Relaxed structures: SnSi3Ge4

Shear strain was applied to SnSi3Ge4 between [100] and [001]. The strain is the decrease of the right angle between them, in hundredths of a radian. Indices refer to the conventional cell of the ordered crystal (Amm2). On the cubic axes of the simpler crystal in which Si and Sn aren't told apart, [001] is of the type <100> and [100] is of the type <110>. Only the atoms relaxed in the strained cells.

SnSi3Ge4 (Amm2), +1.2% shear strain between [100] and [001], relaxed in PBE (Quantum ESPRESSO):
{"group": "Cm", "cell": {"a": 11.509, "b": 8.139, "c": 4.061, "beta": 90.69}, "sites": [["Ge", "2a", 0.3613, 0, 0.0001], ["Ge", "2a", 0.3759, 0.5, 0.9988], ["Ge", "4b", 0.1309, 0.2376, 0.4983], ["Si", "2a", 0.0011, 0, 0.5004], ["Si", "4b", 0.2498, 0.2493, 0.0004], ["Sn", "2a", 0.0003, 0.5, 0.5034]]}

SnSi3Ge4 (Amm2), +2.4% shear strain between [100] and [001], relaxed in PBE (Quantum ESPRESSO):
{"group": "Cm", "cell": {"a": 11.509, "b": 8.139, "c": 4.061, "beta": 91.38}, "sites": [["Ge", "2a", 0.3613, 0, 0.0002], ["Ge", "2a", 0.3759, 0.5, 0.9976], ["Ge", "4b", 0.1308, 0.2376, 0.4965], ["Si", "2a", 0.0012, 0, 0.5009], ["Si", "4b", 0.2498, 0.2494, 0.0007], ["Sn", "2a", 0.0003, 0.5, 0.5069]]}

SnSi3Ge4 (Amm2), +3.6% shear strain between [100] and [001], relaxed in PBE (Quantum ESPRESSO):
{"group": "Cm", "cell": {"a": 11.51, "b": 8.139, "c": 4.062, "beta": 92.06}, "sites": [["Ge", "2a", 0.3613, 0, 0.001], ["Ge", "2a", 0.3759, 0.5, 0.9963], ["Ge", "4b", 0.1307, 0.2377, 0.4945], ["Si", "2a", 0.0014, 0, 0.5013], ["Si", "4b", 0.2498, 0.2494, 0.0008], ["Sn", "2a", 0.0003, 0.5, 0.5109]]}
